Relaxed structures: PbCdSeTe

In PbCdSeTe, every Cd atom was replaced by Mg, Zn or Hg. Each began in the structure of PbCdSeTe, and the atoms and the lattice relaxed within its symmetry.

PbCdSeTe (R3m), relaxed in vdW-DF (SIESTA):
{"group": "R3m", "cell": {"a": 4.471, "c": 21.882}, "sites": [["Cd", "3a", 0, 0, 0.9945], ["Pb", "3a", 0, 0, 0.5044], ["Se", "3a", 0, 0, 0.258], ["Te", "3a", 0, 0, 0.7431]]}

PbMgSeTe (R3m), relaxed in vdW-DF (SIESTA):
{"group": "R3m", "cell": {"a": 4.359, "c": 22.043}, "sites": [["Mg", "3a", 0, 0, 0.0095], ["Pb", "3a", 0, 0, 0.4982], ["Se", "3a", 0, 0, 0.7349], ["Te", "3a", 0, 0, 0.2574]]}

PbZnSeTe (R3m), unstable to distortion according to a learned potential, relaxed in vdW-DF (SIESTA):
{"group": "R3m", "cell": {"a": 4.414, "c": 23.041}, "sites": [["Pb", "3a", 0, 0, 0.5132], ["Se", "3a", 0, 0, 0.2473], ["Te", "3a", 0, 0, 0.7251], ["Zn", "3a", 0, 0, 0.0143]]}

PbHgSeTe (R3m), unstable to distortion according to a learned potential, relaxed in PBEsol (VASP):
{"group": "R3m", "cell": {"a": 4.312, "c": 20.681}, "sites": [["Hg", "3a", 0, 0, 0.0037], ["Pb", "3a", 0, 0, 0.4938], ["Se", "3a", 0, 0, 0.7456], ["Te", "3a", 0, 0, 0.257]]}

PbHgSeTe (R3m), unstable to distortion according to a learned potential, relaxed in vdW-DF (SIESTA):
{"group": "R3m", "cell": {"a": 4.554, "c": 22.058}, "sites": [["Hg", "3a", 0, 0, 0.9958], ["Pb", "3a", 0, 0, 0.4897], ["Se", "3a", 0, 0, 0.7514], ["Te", "3a", 0, 0, 0.2631]]}

PbZnSeTe (R3m), held on the lattice of PbCdSeTe, relaxed in PBEsol (VASP):
{"group": "R3m", "cell": {"a": 4.284, "c": 20.85}, "sites": [["Pb", "3a", 0, 0, 0.4894], ["Se", "3a", 0, 0, 0.7483], ["Te", "3a", 0, 0, 0.2728], ["Zn", "3a", 0, 0, 0.9895]]}

PbZnSeTe (R3m), held on the lattice of PbCdSeTe, relaxed in vdW-DF (SIESTA):
{"group": "R3m", "cell": {"a": 4.471, "c": 21.889}, "sites": [["Pb", "3a", 0, 0, 0.512], ["Se", "3a", 0, 0, 0.2488], ["Te", "3a", 0, 0, 0.7267], ["Zn", "3a", 0, 0, 0.0125]]}
